Relaxed structures from a DFT study of Ag on La's site in La2O3 (P-3m1)

They can include metastable forms and reference structures, such as a clean host or a free molecule. Learned potentials proposed many of the starting structures, and made any amorphous part.

A periodic cell (AgLa23O36, charge -2), relaxed in r2SCAN:
60
Lattice="7.8705 0 -6.1266 -3.9353 6.8161 -6.1266 3.9353 6.8161 6.1266" pbc="T T T"
O 1.946 5.66 -8.339
O 5.948 5.711 -8.273
La 1.93 7.897 -7.663
La 5.972 7.948 -7.658
La 3.955 4.518 -7.634
O 3.937 9.087 -7.528
O 5.674 3.476 -6.27
O 3.886 6.556 -6.066
O -0.015 6.789 -6.145
O 6.154 10.311 -6.065
La 3.938 9.086 -4.796
La 3.973 2.233 -4.591
La 5.86 5.611 -4.643
La -1.95 5.732 -4.587
La 1.963 5.67 -4.634
La 7.882 9.09 -4.633
La -0.038 9.159 -4.639
La 5.986 12.492 -4.643
Ag 7.87 2.27 -4.289
O 5.874 7.936 -4.086
O 1.972 7.988 -4.082
O 3.968 11.338 -4.088
O 5.91 1.113 -3.938
O -0.015 4.524 -3.925
O 3.9 4.482 -3.929
O 7.849 4.547 -3.935
O -1.953 7.969 -3.932
O 7.943 11.36 -3.924
O 3.936 9.088 -2.293
O 3.94 2.221 -2.152
O 1.935 5.726 -2.221
O 5.894 5.711 -2.215
O 7.847 9.034 -2.222
O 0.033 9.079 -2.21
O 2.032 12.503 -2.223
O 0.002 2.269 -2.128
O 9.792 5.701 -2.148
La 1.999 7.967 -1.569
La 5.876 7.968 -1.571
La 3.938 11.324 -1.571
La 3.904 4.54 -1.508
La 7.841 4.604 -1.535
La 0.015 11.39 -1.508
La 1.932 1.128 -1.447
La 0.026 4.514 -1.445
La 9.851 7.987 -1.446
O 2.14 3.574 -0.137
O 3.947 6.895 -0.053
O 2.034 10.176 -0.05
O 5.831 10.192 -0.052
O 0.059 13.398 -0.143
O 0.038 6.815 -0.019
O 7.852 6.847 -0.024
O 5.704 3.579 0.059
La 1.916 5.667 1.54
La 5.899 5.688 1.491
La 3.936 9.088 1.516
O 3.901 4.606 2.202
O 1.991 7.948 2.202
O 5.897 7.974 2.197

A periodic cell (AgLa23O36), relaxed in r2SCAN:
60
Lattice="7.8705 0 -6.1266 -3.9353 6.8161 -6.1266 3.9353 6.8161 6.1266" pbc="T T T"
O 4.014 9.145 -8.501
O 5.918 5.728 -8.368
O 1.973 5.714 -8.284
La 1.986 7.987 -7.75
La 3.959 4.55 -7.637
La 5.932 7.947 -7.634
O 5.693 3.612 -6.268
O 4.032 6.908 -6.172
O 2.081 10.18 -6.164
O 5.868 10.152 -6.212
O 1.932 3.427 -6.093
O 0.036 6.772 -6.085
O 7.83 6.878 -6.127
La -1.997 5.637 -4.659
La 0.111 9.057 -4.678
La 3.932 2.314 -4.578
La 1.908 5.649 -4.593
La 5.859 5.678 -4.645
La 3.972 9.078 -4.628
La 7.874 9.076 -4.601
La 5.946 12.563 -4.613
Ag 8.685 2.762 -4.216
O 7.852 4.558 -4.058
O -1.989 7.954 -4.117
O 7.865 11.338 -3.953
O 3.99 11.363 -3.981
O 5.723 1.099 -3.941
O -0.024 4.521 -3.915
O 3.91 4.584 -3.898
O 2.009 7.907 -3.949
O 5.913 7.938 -3.929
O 0.017 9.04 -2.271
O 5.907 5.665 -2.173
O 9.814 5.691 -2.238
O 3.94 9.083 -2.167
O 7.871 9.059 -2.162
O 2.008 12.483 -2.2
O 0 2.263 -2.122
O 1.931 5.628 -2.071
O 3.869 2.319 -2.034
La 3.966 4.595 -1.495
La 7.888 4.584 -1.476
La 1.971 7.948 -1.51
La 5.917 7.956 -1.5
La -0.006 11.352 -1.543
La 3.971 11.354 -1.526
La 1.9 1.078 -1.42
La -0.099 4.515 -1.426
La 9.851 7.963 -1.425
O 0.006 13.346 -0.18
O 7.855 6.775 -0.062
O 3.922 6.828 0.007
O 1.955 10.207 0.006
O 1.831 3.354 0.231
La 5.967 5.699 1.52
La 2.021 5.769 1.493
La 3.952 9.096 1.527
O 3.969 4.539 2.082
O 1.984 7.982 2.211
O 5.912 7.955 2.207

A periodic cell (AgLa23O36, charge +2), relaxed in r2SCAN:
60
Lattice="7.8705 0 -6.1266 -3.9353 6.8161 -6.1266 3.9353 6.8161 6.1266" pbc="T T T"
O 3.876 9.062 -8.587
O 1.881 5.853 -8.469
O 5.842 5.688 -8.316
La 3.846 4.564 -7.684
La 5.864 7.903 -7.615
La 1.978 7.948 -7.459
O 5.504 3.596 -6.166
O 3.891 6.917 -6.168
O 0.15 6.857 -6.088
O 7.713 6.854 -6.121
O 2.019 10.114 -6.142
O 5.745 10.215 -6.122
O 2.042 3.501 -6.007
O 7.045 0.783 -5.379
La 3.853 2.415 -4.686
La 5.824 12.376 -4.705
La -2.03 5.61 -4.592
La 5.835 5.653 -4.623
La 7.814 9.032 -4.592
La 0.084 9.055 -4.551
La 1.896 5.655 -4.474
La 3.916 9.084 -4.515
Ag 8.669 2.688 -4.255
O 7.841 4.494 -4.132
O -1.968 7.907 -4.046
O 7.803 11.318 -4.005
O -0.066 4.553 -3.875
O 5.843 7.917 -3.902
O 3.856 11.354 -3.901
O 3.885 4.601 -3.827
O 1.987 7.915 -3.808
O 4.015 2.237 -2.234
O 9.779 5.668 -2.188
O 7.813 9.061 -2.177
O -0.032 2.286 -2.125
O 5.927 5.639 -2.134
O -0.04 9.057 -2.141
O 1.926 12.577 -2.09
O 1.905 5.598 -1.953
O 3.935 9.125 -2.036
La 1.958 1.206 -1.491
La 3.977 4.543 -1.469
La 7.857 4.495 -1.537
La 5.878 7.926 -1.492
La 9.797 7.988 -1.456
La -0.018 11.312 -1.546
La 3.902 11.428 -1.496
La -0.129 4.521 -1.379
La 1.954 7.939 -1.417
O -0.024 13.475 -0.105
O 3.955 6.77 0.032
O 1.935 10.279 0.003
O 7.881 6.851 0.122
O 1.916 3.284 0.225
La 2.02 5.726 1.519
La 3.908 9.134 1.547
La 5.903 5.769 1.556
O 1.952 7.959 2.126
O 3.959 4.533 2.171
O 5.88 8.029 2.192

A periodic cell (AgLa23O36, charge +4), relaxed in r2SCAN:
60
Lattice="7.8705 0 -6.1266 -3.9353 6.8161 -6.1266 3.9353 6.8161 6.1266" pbc="T T T"
O 3.898 9.529 -8.467
O 5.892 5.68 -8.259
O 1.885 5.809 -8.278
La 3.819 4.659 -7.672
La 5.733 7.982 -7.654
La 1.942 8.098 -7.58
O 3.906 7.085 -6.252
O 2.064 3.476 -6.173
O 5.862 10.188 -6.185
O 7.843 0.343 -6.135
O -0.076 6.942 -6.114
O 6.36 3.149 -5.989
O 7.922 6.455 -5.924
Ag 7.855 2.074 -4.962
La 4.013 2.305 -4.645
La -1.995 5.663 -4.628
La 1.973 5.676 -4.615
La 6.043 5.729 -4.574
La -0.111 8.959 -4.574
La 7.898 9.137 -4.609
La 3.919 9.085 -4.515
La 5.905 12.623 -4.523
O -0.015 4.59 -4.072
O 4.067 4.627 -4.101
O 6.222 1.266 -3.957
O -2.37 7.981 -3.97
O 3.928 11.415 -3.985
O 7.806 11.431 -3.978
O 1.934 7.94 -3.906
O 5.931 7.964 -3.935
O 7.859 3.52 -3.537
O 0.029 2.281 -2.374
O 3.944 2.361 -2.225
O 2.033 5.583 -2.161
O 6.113 5.727 -2.206
O 9.799 5.658 -2.21
O 7.941 9.206 -2.161
O -0.088 8.898 -2.142
O 1.853 12.504 -2.137
O 3.925 9.089 -2.05
La 1.954 1.174 -1.596
La 0.007 4.499 -1.564
La 4.126 4.638 -1.609
La 9.897 7.981 -1.609
La -0.059 11.198 -1.55
La 1.973 7.876 -1.499
La 5.998 8.059 -1.498
La 3.865 11.409 -1.503
La 7.947 4.751 -1.064
O 5.926 3.418 -0.04
O 8.03 6.952 0.017
O 1.832 10.273 -0.01
O 3.904 6.631 0.056
O 1.528 3.102 0.17
La 3.963 9.098 1.424
La 2.022 5.666 1.499
La 5.799 5.672 1.585
O 1.975 7.923 2.059
O 5.977 7.968 2.057
O 3.897 4.389 2.168

A periodic cell (AgLa23O36, charge +4, atomic moments summing to 1.8 μB), relaxed in r2SCAN:
60
Lattice="7.8705 0 -6.1266 -3.9353 6.8161 -6.1266 3.9353 6.8161 6.1266" pbc="T T T"
O 3.914 9.543 -8.402
O 5.892 5.665 -8.261
O 1.908 5.793 -8.268
La 3.832 4.616 -7.657
La 5.801 7.91 -7.643
La 1.889 8.031 -7.52
O 2.05 3.463 -6.182
O -0.04 6.945 -6.165
O 3.931 7.066 -6.247
O 5.87 10.187 -6.22
O 6.342 3.196 -5.985
O 7.871 6.552 -5.958
Ag 7.865 2.084 -5.019
La 4.04 2.293 -4.628
La -2.015 5.645 -4.632
La 1.969 5.668 -4.598
La 5.999 5.762 -4.578
La -0.141 8.989 -4.582
La 7.894 9.126 -4.616
La 3.911 9.099 -4.544
La 5.957 12.636 -4.514
O -0.011 4.585 -4.058
O 4.061 4.628 -4.083
O -2.367 7.975 -3.993
O 3.943 11.427 -4.04
O 6.25 1.275 -3.948
O 1.921 7.95 -3.943
O 5.907 7.978 -3.933
O 7.814 11.396 -3.942
O 7.87 3.6 -3.285
O 0.035 2.261 -2.345
O 9.743 5.66 -2.264
O 3.949 2.337 -2.212
O 6.094 5.732 -2.193
O -0.097 8.934 -2.168
O 7.94 9.174 -2.159
O 1.883 12.487 -2.183
O 2.031 5.601 -2.146
O 3.915 9.102 -2.084
La 1.952 1.147 -1.58
La 4.111 4.622 -1.594
La 9.906 7.965 -1.599
La 0.007 4.482 -1.54
La 1.96 7.908 -1.527
La 5.974 8.068 -1.497
La -0.075 11.252 -1.546
La 3.877 11.405 -1.52
La 7.942 4.815 -1.004
O 5.915 3.411 -0.073
O 8.048 6.981 0.015
O 1.834 10.285 -0.023
O 3.911 6.669 0.057
O 1.555 3.162 0.157
La 3.977 9.102 1.434
La 2.029 5.712 1.462
La 5.806 5.682 1.578
O 1.983 7.938 2.067
O 5.98 7.964 2.08
O 3.881 4.426 2.152
O 3.897 6.817 6.011

A periodic cell (AgLa23O36, charge -4), relaxed in r2SCAN:
60
Lattice="7.8705 0 -6.1266 -3.9353 6.8161 -6.1266 3.9353 6.8161 6.1266" pbc="T T T"
O 1.942 5.638 -8.334
O 5.959 5.619 -8.181
La 1.895 7.898 -7.666
La 5.978 7.901 -7.666
La 3.902 4.503 -7.625
O 3.937 9.076 -7.511
O 5.353 3.462 -6.155
O 0.009 6.731 -6.183
O 3.853 6.566 -6.054
O 6.153 10.262 -6.049
Ag 7.874 2.264 -5.185
La 3.936 9.075 -4.833
La 3.932 2.241 -4.565
La 5.848 5.558 -4.648
La -1.943 5.676 -4.565
La 1.953 5.689 -4.643
La 7.863 9.052 -4.642
La -0.068 9.178 -4.645
La 6.026 12.497 -4.648
O 5.855 7.895 -4.106
O 1.954 8.006 -4.102
O 3.999 11.327 -4.108
O 0.024 4.512 -3.947
O 3.873 4.505 -3.891
O 7.928 11.31 -3.89
O 5.729 1.027 -3.836
O 7.87 4.737 -3.837
O -1.786 7.837 -3.837
O 0.002 2.263 -2.302
O 3.934 9.079 -2.31
O 1.922 5.739 -2.244
O 5.89 5.71 -2.207
O 7.831 9.002 -2.245
O 0.043 9.07 -2.204
O 2.054 12.493 -2.242
O 3.863 2.243 -2.053
O 9.858 5.744 -2.055
La 5.876 7.949 -1.582
La 1.987 7.958 -1.58
La 3.945 11.324 -1.582
La 3.926 4.58 -1.501
La 7.872 4.617 -1.54
La 0.044 11.336 -1.501
La 1.876 1.085 -1.433
La 0.083 4.474 -1.435
La 9.85 8.043 -1.435
O 0.059 6.846 -0.055
O 7.809 6.84 -0.056
O 3.958 6.906 -0.076
O 2.048 10.148 -0.076
O 5.805 10.182 -0.075
O 2.302 3.846 -0.032
O 0.219 13.112 -0.025
O 5.736 3.587 0.071
La 5.931 5.678 1.486
La 3.937 9.079 1.477
La 1.951 5.687 1.565
O 3.944 4.603 2.236
O 5.877 7.937 2.179
O 1.976 7.974 2.179

A periodic cell (AgLa23O36, charge -3, atomic moments summing to 0.6 μB), relaxed in r2SCAN:
60
Lattice="7.8705 0 -6.1266 -3.9353 6.8161 -6.1266 3.9353 6.8161 6.1266" pbc="T T T"
O 1.943 5.636 -8.339
O 5.954 5.666 -8.23
La 1.92 7.887 -7.668
La 5.978 7.927 -7.669
La 3.933 4.502 -7.625
O 3.938 9.077 -7.483
O 5.49 3.452 -6.207
O -0.014 6.741 -6.173
O 3.861 6.54 -6.052
O 6.171 10.281 -6.048
Ag 7.872 2.268 -4.952
La 3.936 9.075 -4.812
La 3.966 2.228 -4.581
La 5.849 5.582 -4.647
La -1.957 5.71 -4.58
La 1.959 5.675 -4.648
La 7.874 9.066 -4.648
La -0.05 9.166 -4.646
La 6.011 12.486 -4.644
O 5.864 7.91 -4.093
O 1.96 7.993 -4.092
O 3.987 11.329 -4.096
O 5.84 1.067 -3.879
O -0.001 4.515 -3.931
O 3.887 4.486 -3.91
O 7.849 4.62 -3.878
O -1.879 7.913 -3.88
O 7.937 11.328 -3.907
O 3.937 9.077 -2.302
O 0.002 2.263 -2.213
O 1.922 5.73 -2.24
O 5.886 5.712 -2.215
O 7.842 9.009 -2.24
O 0.045 9.073 -2.214
O 2.045 12.498 -2.24
O 3.906 2.221 -2.103
O 9.819 5.716 -2.102
La 2 7.96 -1.565
La 5.873 7.959 -1.565
La 3.94 11.312 -1.57
La 3.91 4.555 -1.499
La 7.844 4.604 -1.541
La 0.033 11.363 -1.497
La 1.908 1.097 -1.444
La 0.056 4.499 -1.445
La 9.843 8.012 -1.446
O 2.219 3.73 -0.084
O 3.959 6.897 -0.064
O 2.04 10.151 -0.065
O 5.814 10.187 -0.065
O 0.16 13.236 -0.081
O 0.061 6.823 -0.046
O 7.832 6.849 -0.048
O 5.71 3.595 0.072
La 1.923 5.66 1.548
La 5.918 5.676 1.479
La 3.937 9.078 1.495
O 3.921 4.6 2.218
O 1.986 7.949 2.196
O 5.891 7.952 2.195

A periodic cell (AgLa23O36, charge -1, atomic moments summing to 0.9 μB), relaxed in r2SCAN:
60
Lattice="7.8705 0 -6.1266 -3.9353 6.8161 -6.1266 3.9353 6.8161 6.1266" pbc="T T T"
O 1.98 5.688 -8.307
O 5.922 5.712 -8.337
O 3.98 9.127 -8.32
La 1.993 7.961 -7.739
La 5.934 7.952 -7.663
La 3.961 4.537 -7.636
O 5.693 3.586 -6.265
O 5.928 10.168 -6.158
O 0.046 6.736 -6.113
O 3.992 6.847 -6.143
O 2.019 10.22 -6.12
La 0.08 9.087 -4.666
La 3.963 9.082 -4.66
La 3.943 2.283 -4.585
La -1.98 5.65 -4.64
La 1.917 5.663 -4.614
La 5.84 5.668 -4.638
La 7.872 9.07 -4.61
La 5.958 12.539 -4.628
Ag 8.612 2.723 -4.284
O -1.909 7.911 -4.083
O 5.755 1.082 -3.957
O 7.835 4.646 -4.021
O 1.999 7.929 -3.973
O 7.884 11.332 -3.951
O 3.983 11.362 -3.992
O -0.015 4.519 -3.903
O 3.889 4.551 -3.91
O 5.904 7.935 -3.943
O 0.019 9.07 -2.255
O 5.866 5.667 -2.16
O 9.813 5.694 -2.195
O 3.942 9.085 -2.201
O 7.866 9.051 -2.161
O 2.016 12.491 -2.197
O 0.002 2.265 -2.107
O 3.897 2.286 -2.084
O 1.924 5.67 -2.129
La 3.906 4.562 -1.487
La 7.854 4.577 -1.515
La 5.903 7.95 -1.509
La 1.967 7.963 -1.52
La 0.004 11.368 -1.525
La 3.97 11.354 -1.529
La 1.918 1.097 -1.419
La -0.06 4.52 -1.417
La 9.853 7.965 -1.41
O 0.022 13.364 -0.168
O 1.99 3.463 0.047
O 7.832 6.792 -0.045
O -0.005 6.903 -0.017
O 3.907 6.857 0.008
O 1.984 10.183 -0.003
O 5.843 10.227 0.015
La 5.951 5.688 1.515
La 1.992 5.75 1.515
La 3.946 9.095 1.534
O 3.955 4.563 2.125
O 1.986 7.979 2.234
O 5.903 7.954 2.212

A periodic cell (AgLa23O36, charge +1, atomic moments summing to 0.9 μB), relaxed in r2SCAN:
60
Lattice="7.8705 0 -6.1266 -3.9353 6.8161 -6.1266 3.9353 6.8161 6.1266" pbc="T T T"
O 1.887 5.843 -8.476
O 3.849 9.025 -8.417
O 5.857 5.659 -8.286
La 3.85 4.56 -7.681
La 5.864 7.902 -7.649
La 1.975 7.934 -7.43
O 5.501 3.556 -6.171
O 0.113 6.804 -6.109
O 3.865 6.837 -6.131
O 7.755 6.866 -6.134
O 1.971 10.138 -6.122
O 5.773 10.233 -6.089
O 2.019 3.48 -6.029
O 7.073 0.8 -5.37
La 3.847 2.389 -4.689
La 5.825 12.379 -4.712
La -2 5.617 -4.576
La 5.823 5.644 -4.622
La 7.807 9.035 -4.606
La 0.039 9.088 -4.551
La 1.905 5.666 -4.489
La 3.91 9.091 -4.539
Ag 8.584 2.629 -4.339
O 7.829 4.576 -4.088
O -1.884 7.855 -3.997
O 7.81 11.322 -4.004
O -0.046 4.538 -3.858
O 5.836 7.915 -3.92
O 3.855 11.359 -3.922
O 3.872 4.585 -3.831
O 1.97 7.937 -3.846
O 4.047 2.203 -2.27
O 7.798 9.061 -2.188
O -0.033 2.284 -2.104
O 5.915 5.652 -2.115
O 9.774 5.677 -2.144
O -0.038 9.088 -2.123
O 3.936 9.124 -2.081
O 1.932 12.57 -2.102
O 1.906 5.647 -2.009
La 7.838 4.46 -1.582
La 1.978 1.217 -1.485
La 3.939 4.519 -1.463
La 5.861 7.928 -1.502
La -0.018 11.333 -1.53
La 3.904 11.428 -1.502
La -0.078 4.525 -1.377
La 1.95 7.954 -1.432
La 9.788 8.006 -1.446
O -0.016 13.475 -0.091
O 2.093 3.355 0.029
O 3.948 6.804 0.037
O 1.965 10.26 -0.002
O 7.886 6.916 0.171
La 1.987 5.712 1.543
La 5.891 5.766 1.55
La 3.894 9.12 1.552
O 1.941 7.961 2.149
O 3.947 4.562 2.204
O 5.862 8.025 2.209

A periodic cell (AgLa23O36, charge +3, atomic moments summing to 0.9 μB), relaxed in r2SCAN:
60
Lattice="7.8705 0 -6.1266 -3.9353 6.8161 -6.1266 3.9353 6.8161 6.1266" pbc="T T T"
O 3.866 9.055 -8.597
O 1.863 5.86 -8.485
O 5.859 5.663 -8.319
La 3.83 4.593 -7.694
La 5.86 7.873 -7.624
La 1.976 7.938 -7.447
O 5.523 3.525 -6.232
O 3.898 6.887 -6.186
O 0.13 6.838 -6.091
O 7.718 6.84 -6.122
O 2.025 10.11 -6.145
O 5.741 10.212 -6.111
O 2.025 3.486 -6.034
O 7.167 0.842 -5.363
La 3.856 2.404 -4.693
La 5.773 12.355 -4.699
La -1.974 5.566 -4.577
La 5.856 5.667 -4.615
La 0.063 9.036 -4.563
La 7.78 9.055 -4.642
La 1.91 5.639 -4.477
La 3.891 9.069 -4.52
Ag 8.688 2.702 -4.237
O 7.864 4.506 -4.1
O -2.002 7.884 -4.073
O 7.795 11.359 -4.034
O -0.046 4.519 -3.868
O 5.823 7.914 -3.912
O 3.842 11.349 -3.901
O 3.914 4.609 -3.837
O 1.965 7.899 -3.816
O 4.035 2.239 -2.239
O 7.761 9.105 -2.23
O -0.033 2.243 -2.114
O 5.958 5.66 -2.101
O 9.82 5.701 -2.126
O -0.058 9.049 -2.15
O 1.897 12.579 -2.071
O 1.925 5.586 -1.956
O 3.906 9.122 -2.041
La 1.998 1.215 -1.512
La 3.998 4.546 -1.466
La 7.866 4.483 -1.528
La 5.842 7.958 -1.499
La 9.71 8.06 -1.533
La -0.013 11.28 -1.548
La 3.889 11.426 -1.484
La -0.109 4.491 -1.357
La 1.937 7.919 -1.414
O 1.918 10.282 0.001
O -0.009 13.57 -0.021
O 3.946 6.784 0.074
O 1.901 3.292 0.222
O 7.981 6.942 0.17
La 2.034 5.743 1.538
La 3.906 9.099 1.543
La 5.882 5.756 1.562
O 1.908 7.98 2.136
O 3.96 4.516 2.179
O 5.892 8.016 2.19

A periodic cell (AgLa23O36, charge -2), relaxed in r2SCAN:
60
Lattice="7.8705 0 -6.1266 -3.9353 6.8161 -6.1266 3.9353 6.8161 6.1266" pbc="T T T"
O 1.946 5.665 -8.358
O 5.942 5.72 -8.306
La 1.925 7.906 -7.686
La 5.967 7.958 -7.683
La 3.954 4.521 -7.65
O 3.932 9.099 -7.477
O 5.678 3.475 -6.294
O -0.03 6.811 -6.171
O 3.888 6.543 -6.081
O 6.17 10.335 -6.082
La 3.928 9.086 -4.811
La 5.86 5.619 -4.67
La 1.968 5.676 -4.671
La 7.88 9.105 -4.674
La -0.041 9.171 -4.672
La 5.981 12.499 -4.667
La 3.975 2.234 -4.629
La -1.955 5.753 -4.619
Ag 7.855 2.286 -4.462
O 5.873 7.948 -4.106
O 1.966 7.993 -4.103
O 3.964 11.341 -4.108
O -0.019 4.539 -3.961
O 3.902 4.484 -3.955
O 7.845 4.547 -3.95
O 5.915 1.121 -3.946
O -1.971 7.988 -3.942
O 7.94 11.375 -3.948
O 1.93 5.734 -2.256
O 7.845 9.042 -2.253
O 3.934 9.095 -2.307
O 2.032 12.509 -2.256
O 3.936 2.227 -2.189
O 0 2.28 -2.167
O 5.887 5.719 -2.24
O 9.789 5.711 -2.182
O 0.025 9.089 -2.241
La 7.837 4.617 -1.567
La 1.992 7.977 -1.592
La 5.871 7.974 -1.588
La 3.937 11.33 -1.593
La 1.935 1.128 -1.485
La 0.02 4.53 -1.481
La 3.897 4.548 -1.524
La 9.847 7.992 -1.48
La 0.016 11.402 -1.524
O 2.13 3.583 -0.171
O 0.059 13.411 -0.17
O 0.038 6.82 -0.053
O 7.854 6.848 -0.057
O 3.939 6.896 -0.07
O 2.025 10.181 -0.085
O 5.829 10.205 -0.076
O 5.675 3.594 0.046
La 1.906 5.673 1.504
La 5.889 5.688 1.452
La 3.935 9.1 1.476
O 3.891 4.614 2.178
O 1.988 7.957 2.173
O 5.894 7.979 2.165

A periodic cell (AgLa23O36, charge -3, atomic moments summing to 0.6 μB), relaxed in r2SCAN:
60
Lattice="7.8705 0 -6.1266 -3.9353 6.8161 -6.1266 3.9353 6.8161 6.1266" pbc="T T T"
O 1.941 5.669 -8.312
O 5.954 5.705 -8.231
La 1.922 7.93 -7.676
La 3.934 4.539 -7.618
La 5.966 7.963 -7.641
O 3.932 9.106 -7.485
O 5.511 3.506 -6.205
O -0.025 6.813 -6.146
O 3.886 6.584 -6.038
O 6.168 10.284 -6.05
Ag 8.08 2.4 -4.966
La 3.949 9.088 -4.798
La 3.965 2.261 -4.575
La 5.862 5.605 -4.626
La 1.963 5.699 -4.637
La -1.958 5.758 -4.568
La 7.887 9.092 -4.61
La -0.036 9.186 -4.629
La 5.998 12.514 -4.628
O 5.883 7.938 -4.067
O 1.973 8.011 -4.075
O 3.982 11.344 -4.081
O 5.818 1.085 -3.877
O 3.889 4.519 -3.898
O -0.011 4.555 -3.94
O 7.862 4.625 -3.853
O -1.922 7.969 -3.857
O 7.941 11.358 -3.895
O 3.946 9.098 -2.277
O 0.008 2.295 -2.223
O 1.921 5.749 -2.229
O 5.894 5.731 -2.192
O 7.86 9.039 -2.204
O 0.044 9.08 -2.2
O 2.046 12.526 -2.217
O 3.905 2.263 -2.102
O 9.832 5.747 -2.083
La 2 7.981 -1.556
La 5.895 7.978 -1.556
La 3.94 11.339 -1.559
La 3.912 4.586 -1.489
La 7.863 4.631 -1.52
La 0.034 11.373 -1.484
La 1.919 1.13 -1.447
La 0.045 4.528 -1.444
La 9.879 8.037 -1.399
O 2.038 10.176 -0.054
O 5.819 10.215 -0.05
O 0.115 13.271 -0.076
O 2.223 3.739 -0.046
O 0.058 6.835 -0.014
O 3.946 6.911 -0.049
O 7.838 6.856 -0.022
O 5.707 3.605 0.085
La 5.915 5.699 1.502
La 3.936 9.113 1.505
La 1.936 5.698 1.578
O 3.925 4.623 2.243
O 1.997 7.981 2.218
O 5.889 7.979 2.191

A periodic cell (AgLa23O36, charge -3, atomic moments summing to 0.6 μB), relaxed in r2SCAN:
60
Lattice="7.8705 0 -6.1266 -3.9353 6.8161 -6.1266 3.9353 6.8161 6.1266" pbc="T T T"
O 1.956 5.645 -8.338
O 5.969 5.663 -8.229
La 1.95 7.889 -7.651
La 6 7.922 -7.66
La 3.945 4.506 -7.617
O 3.964 9.083 -7.473
O 5.53 3.494 -6.205
O 0.01 6.756 -6.159
O 3.866 6.547 -6.052
O 6.195 10.295 -6.042
Ag 7.833 2.069 -4.949
La 3.944 9.08 -4.806
La 4.003 2.228 -4.578
La 5.873 5.588 -4.638
La -1.932 5.708 -4.57
La 1.973 5.672 -4.632
La 7.89 9.072 -4.639
La -0.033 9.162 -4.638
La 6.02 12.484 -4.643
O 5.876 7.923 -4.081
O 1.979 7.988 -4.074
O 3.995 11.328 -4.084
O 5.887 1.084 -3.866
O 0.018 4.509 -3.916
O 3.904 4.484 -3.905
O 7.869 4.652 -3.877
O -1.857 7.911 -3.869
O 7.954 11.329 -3.899
O 3.95 9.08 -2.286
O 0.025 2.253 -2.213
O 1.933 5.725 -2.219
O 5.91 5.715 -2.192
O 7.857 9.008 -2.225
O 0.061 9.08 -2.202
O 2.063 12.51 -2.236
O 3.937 2.221 -2.11
O 9.853 5.714 -2.113
La 2.012 7.959 -1.555
La 5.884 7.96 -1.56
La 3.96 11.323 -1.562
La 3.932 4.556 -1.498
La 7.878 4.604 -1.549
La 9.858 7.998 -1.452
La 0.059 11.365 -1.492
La 1.939 1.111 -1.436
La 0.058 4.48 -1.414
O 2.25 3.713 -0.091
O 3.973 6.902 -0.057
O 2.06 10.161 -0.058
O 5.828 10.193 -0.064
O 0.163 13.238 -0.064
O 0.057 6.827 -0.04
O 7.895 6.844 -0.032
O 5.731 3.579 0.08
La 1.938 5.657 1.547
La 5.935 5.674 1.482
La 3.959 9.077 1.5
O 3.944 4.601 2.218
O 2.002 7.95 2.192
O 5.924 7.956 2.185
